Relaxed structures: Y2Re4SiGeC2

Biaxial strain was applied to Y2Re4SiGeC2 in the (001) plane. Positive strain is tensile. Indices refer to the conventional cell of the ordered crystal (Amm2). The atoms and the rest of the lattice relaxed, so that the only stress is the imposed one.

Y2Re4SiGeC2 (Amm2), +0.8% biaxial strain in the (001) plane, relaxed in PBE (GPAW):
{"group": "Amm2", "cell": {"a": 7.435, "b": 4.0, "c": 10.82}, "sites": [["C", "4c", 0.2515, 0, 0], ["Ge", "2a", 0, 0, 0.7348], ["Re", "4c", 0.1951, 0, 0.1745], ["Re", "4c", 0.3162, 0, 0.8261], ["Si", "2b", 0.5, 0, 0.2642], ["Y", "2a", 0, 0, 0.4581], ["Y", "2b", 0.5, 0, 0.5417]]}

Y2Re4SiGeC2 (Amm2), +1.6% biaxial strain in the (001) plane, relaxed in PBE (GPAW):
{"group": "Amm2", "cell": {"a": 7.494, "b": 4.032, "c": 10.749}, "sites": [["C", "4c", 0.2515, 0, 0.0001], ["Ge", "2a", 0, 0, 0.7344], ["Re", "4c", 0.1959, 0, 0.1756], ["Re", "4c", 0.3162, 0, 0.8252], ["Si", "2b", 0.5, 0, 0.2642], ["Y", "2a", 0, 0, 0.4582], ["Y", "2b", 0.5, 0, 0.5414]]}

Y2Re4SiGeC2 (Amm2), +2.4% biaxial strain in the (001) plane, relaxed in PBE (GPAW):
{"group": "Amm2", "cell": {"a": 7.553, "b": 4.063, "c": 10.682}, "sites": [["C", "4c", 0.2516, 0, 0.0001], ["Ge", "2a", 0, 0, 0.7341], ["Re", "4c", 0.1967, 0, 0.1767], ["Re", "4c", 0.3163, 0, 0.8243], ["Si", "2b", 0.5, 0, 0.2642], ["Y", "2a", 0, 0, 0.4582], ["Y", "2b", 0.5, 0, 0.5412]]}

Y2Re4SiGeC2 (Amm2), +2.4% biaxial strain in the (001) plane, other dimensions held, relaxed in PBE (GPAW):
{"group": "Amm2", "cell": {"a": 7.553, "b": 4.063, "c": 10.892}, "sites": [["C", "4c", 0.2521, 0, 0.0002], ["Ge", "2a", 0, 0, 0.733], ["Re", "4c", 0.1974, 0, 0.1749], ["Re", "4c", 0.3157, 0, 0.826], ["Si", "2b", 0.5, 0, 0.2653], ["Y", "2a", 0, 0, 0.4576], ["Y", "2b", 0.5, 0, 0.5419]]}
